Relaxed structures: NaNdO2

In NaNdO2, every Na atom was replaced by Cu, Ag or Cs. Each began in the structure of NaNdO2, and the atoms and the lattice relaxed within its symmetry.

NaNdO2 (I41/amd), spin-polarized, relaxed in PBE:
{"group": "I4_1/amd", "origin": 2, "cell": {"a": 4.769, "c": 10.891}, "sites": [["Na", "4b", 0, 0.25, 0.375], ["Nd", "4a", 0, 0.25, 0.875], ["O", "8e", 0, 0.25, 0.0926]]}

CuNdO2 (I41/amd), held on the lattice of NaNdO2, spin-polarized, relaxed in PBE:
{"group": "I4_1/amd", "origin": 2, "cell": {"a": 4.769, "c": 10.89}, "sites": [["Cu", "4b", 0, 0.25, 0.375], ["Nd", "4a", 0, 0.25, 0.875], ["O", "8e", 0, 0.25, 0.0911]]}
